Relaxed structures: Cd2Sn2SSe3

Biaxial strain was applied to Cd2Sn2SSe3 in the (10-10) plane. Positive strain is tensile. The atoms and the rest of the lattice relaxed, so that the only stress is the imposed one.

Cd2Sn2SSe3 (R3m), -1% biaxial strain in the (10-10) plane, relaxed in LDA (VASP):
{"group": "Cm", "cell": {"a": 7.098, "b": 4.016, "c": 13.08, "beta": 100.72}, "sites": [["Cd", "2a", 0.2475, 0, 0.7415], ["Cd", "2a", 0.2504, 0.5, 0.252], ["S", "2a", 0.3767, 0.5, 0.6338], ["Se", "2a", 0.122, 0.5, 0.8618], ["Se", "2a", 0.1242, 0, 0.3717], ["Se", "2a", 0.3778, 0, 0.1344], ["Sn", "2a", 0.002, 0.5, 0.5078], ["Sn", "2a", 0.4993, 0.5, 0.997]]}

Cd2Sn2SSe3 (R3m), +1% biaxial strain in the (10-10) plane, relaxed in LDA (VASP):
{"group": "Cm", "cell": {"a": 6.945, "b": 4.097, "c": 13.302, "beta": 99.72}, "sites": [["Cd", "2a", 0.2468, 0, 0.7415], ["Cd", "2a", 0.2509, 0.5, 0.2518], ["S", "2a", 0.3795, 0.5, 0.6342], ["Se", "2a", 0.1189, 0.5, 0.8619], ["Se", "2a", 0.1236, 0, 0.3715], ["Se", "2a", 0.3786, 0, 0.1347], ["Sn", "2a", 0.0031, 0.5, 0.5074], ["Sn", "2a", 0.4987, 0.5, 0.997]]}

Cd2Sn2SSe3 (R3m), +2% biaxial strain in the (10-10) plane, relaxed in LDA (VASP):
{"group": "Cm", "cell": {"a": 6.875, "b": 4.137, "c": 13.417, "beta": 99.3}, "sites": [["Cd", "2a", 0.2465, 0, 0.7415], ["Cd", "2a", 0.2512, 0.5, 0.2516], ["S", "2a", 0.3812, 0.5, 0.6344], ["Se", "2a", 0.1169, 0.5, 0.862], ["Se", "2a", 0.1233, 0, 0.3715], ["Se", "2a", 0.3788, 0, 0.1349], ["Sn", "2a", 0.0037, 0.5, 0.5072], ["Sn", "2a", 0.4984, 0.5, 0.997]]}

Cd2Sn2SSe3 (R3m), +2% biaxial strain in the (10-10) plane, other dimensions held, relaxed in LDA (VASP):
{"group": "Cm", "cell": {"a": 7.026, "b": 4.137, "c": 13.447, "beta": 100.03}, "sites": [["Cd", "2a", 0.249, 0, 0.7486], ["Cd", "2a", 0.2533, 0.5, 0.2585], ["S", "2a", 0.12, 0, 0.3654], ["Se", "2a", 0.121, 0.5, 0.8648], ["Se", "2a", 0.377, 0.5, 0.6285], ["Se", "2a", 0.3819, 0, 0.138], ["Sn", "2a", 0.0012, 0, 0.0031], ["Sn", "2a", 0.4967, 0, 0.4929]]}
